Hexagonal InTa3Bi5 from first principles

InTa3Bi5 was modelled from InTi3Bi5 (P6/mmm) by replacing Ti by Ta.

We optimised the atoms and lattice with plane-wave r2SCAN in VASP, keeping the symmetry. We then ran the hybrid HSE06 (VASP) on the result. For comparison we relaxed it with PBEsol (VASP) and the machine-learned potential PET-OMat-S.

Computing times, on virtual CPUs of a shared AMD EPYC server
Method | k-points | One run
r2SCAN (VASP) | 7×7×4 | not given
r2SCAN (GPAW) | 7×7×4 | 2.4 min on 8 CPUs
PBEsol (VASP) | 7×7×4 | not given
r2SCAN+rVV10 (VASP) | 7×7×4 | not given
rMS-RPBEl (VASP) | 7×7×4 | not given
HSE06 (VASP) | 6×6×4 | not given
M06-SX (VASP) | 6×6×4 | not given
PET-OMat-S | n/a | under 1 s on 1 CPU
One run is the wall time to compute the 9-atom cell from scratch, at fixed geometry with those k-points, plus any analysis of its bands, orbitals and charges, which differs between methods. HSE06 (VASP) takes its exact exchange from every second k-point along each axis. M06-SX (VASP) takes its exact exchange from every second k-point along each axis.

HSE06 tends to make a metal's bands too wide and its moments too large, so a GGA is often nearer to measurement. The density of states is a broadened average over interpolated bands, and can be 20% or more from the value at the Fermi level itself.

The crystal is hexagonal (P6/mmm). Its primitive cell in POSCAR format:
InTa3Bi5
1.0
5.8206 0 0
-2.9103 5.0408 0
0 0 8.9997
Ta In Bi
3 1 5
Direct
0.5 0 0
0.5 0.5 0
0 0.5 0
0 0 0.5
0 0 0
0.3333 0.6667 0.2778
0.6667 0.3333 0.7222
0.6667 0.3333 0.2778
0.3333 0.6667 0.7222

At 0 K, PET-OMat-S finds it unstable, with imaginary vibration at the zone centre (down to 101i cm⁻¹). In r2SCAN it is unstable against its elements.

Method | Formation energy (eV/atom) | Volume per atom (Å³) | Bulk modulus (GPa) | Density of states at E_F (states/eV per atom)
r2SCAN | 0.151 | 29.34 | n/a | 0.51
HSE06 | n/a | n/a | n/a | 0.42
PBEsol | 0.159 | 27.94 | n/a | 0.53
PET-OMat-S | 0.211 | 29.10 | 34 | n/a

It has no band gap in r2SCAN, and the states at the Fermi level are mainly Ta d and Bi p. It has none in HSE06 or M06-SX either.